Relaxed structures: MgGeO3

In MgGeO3, one Mg atom in 8 was replaced by Mn or In. All runs used one cell of 40 atoms, in which the atoms and the lattice relaxed.

Mn substituting for Mg in MgGeO3 (R-3), 1 in 8, spin-polarized, relaxed in r2SCAN:
{"group": "R3", "cell": {"a": 9.91, "c": 13.814}, "sites": [["Ge", "3a", 0, 0, 0.3461], ["Ge", "3a", 0, 0, 0.6532], ["Ge", "9b", 0.0006, 0.4999, 0.3459], ["Ge", "9b", 0.1672, 0.8321, 0.9881], ["Mg", "3a", 0, 0, 0.1416], ["Mg", "9b", 0.0001, 0.5001, 0.1413], ["Mg", "9b", 0.1666, 0.3333, 0.1924], ["Mn", "3a", 0, 0, 0.8641], ["O", "9b", 0.0086, 0.8213, 0.0763], ["O", "9b", 0.0087, 0.3209, 0.078], ["O", "9b", 0.0112, 0.8524, 0.7415], ["O", "9b", 0.0212, 0.1748, 0.5888], ["O", "9b", 0.0221, 0.6745, 0.5888], ["O", "9b", 0.1478, 0.4728, 0.5898], ["O", "9b", 0.1569, 0.0119, 0.2567], ["O", "9b", 0.1753, 0.154, 0.4107]]}

Mn substituting for Mg in MgGeO3 (R-3), 1 in 8, spin-polarized, relaxed in PBEsol:
{"group": "R3", "cell": {"a": 9.945, "c": 13.828}, "sites": [["Ge", "3a", 0, 0, 0.3463], ["Ge", "3a", 0, 0, 0.6535], ["Ge", "9b", 0.0006, 0.4999, 0.3461], ["Ge", "9b", 0.167, 0.832, 0.9878], ["Mg", "3a", 0, 0, 0.1411], ["Mg", "9b", 0.1666, 0.3334, 0.1928], ["Mg", "9b", 0.1669, 0.833, 0.4742], ["Mn", "3a", 0, 0, 0.8652], ["O", "9b", 0.009, 0.8212, 0.0767], ["O", "9b", 0.0092, 0.3208, 0.0781], ["O", "9b", 0.0116, 0.8533, 0.7423], ["O", "9b", 0.0216, 0.1754, 0.5885], ["O", "9b", 0.0223, 0.6751, 0.5885], ["O", "9b", 0.1489, 0.4738, 0.5891], ["O", "9b", 0.1567, 0.0121, 0.2562], ["O", "9b", 0.1756, 0.1541, 0.4111]]}

In substituting for Mg in MgGeO3 (R-3), 1 in 8, relaxed in r2SCAN:
{"group": "R3", "cell": {"a": 10.001, "c": 13.897}, "sites": [["Ge", "3a", 0, 0, 0.3457], ["Ge", "3a", 0, 0, 0.6488], ["Ge", "9b", 0.0011, 0.5006, 0.3471], ["Ge", "9b", 0.1679, 0.8305, 0.989], ["In", "3a", 0, 0, 0.8634], ["Mg", "3a", 0, 0, 0.1418], ["Mg", "9b", 0.0016, 0.5006, 0.86], ["Mg", "9b", 0.0061, 0.5026, 0.1408], ["O", "9b", 0.0076, 0.8503, 0.7405], ["O", "9b", 0.0087, 0.3208, 0.0783], ["O", "9b", 0.0094, 0.8222, 0.0759], ["O", "9b", 0.0212, 0.1748, 0.5883], ["O", "9b", 0.0223, 0.6742, 0.589], ["O", "9b", 0.1433, 0.4683, 0.5897], ["O", "9b", 0.1559, 0.0114, 0.2573], ["O", "9b", 0.1749, 0.1524, 0.411]]}

In substituting for Mg in MgGeO3 (R-3), 1 in 8, relaxed in PBEsol:
{"group": "R3", "cell": {"a": 10.039, "c": 13.911}, "sites": [["Ge", "3a", 0, 0, 0.3459], ["Ge", "3a", 0, 0, 0.6487], ["Ge", "9b", 0.0011, 0.5008, 0.3472], ["Ge", "9b", 0.1677, 0.8305, 0.9888], ["In", "3a", 0, 0, 0.8634], ["Mg", "3a", 0, 0, 0.1415], ["Mg", "9b", 0.0016, 0.5007, 0.8605], ["Mg", "9b", 0.0061, 0.5024, 0.1402], ["O", "9b", 0.0073, 0.8507, 0.7411], ["O", "9b", 0.0091, 0.3205, 0.0784], ["O", "9b", 0.0098, 0.8222, 0.0764], ["O", "9b", 0.0217, 0.1756, 0.5881], ["O", "9b", 0.0227, 0.6748, 0.5888], ["O", "9b", 0.144, 0.4688, 0.5889], ["O", "9b", 0.1557, 0.0115, 0.2569], ["O", "9b", 0.1753, 0.1523, 0.4115]]}
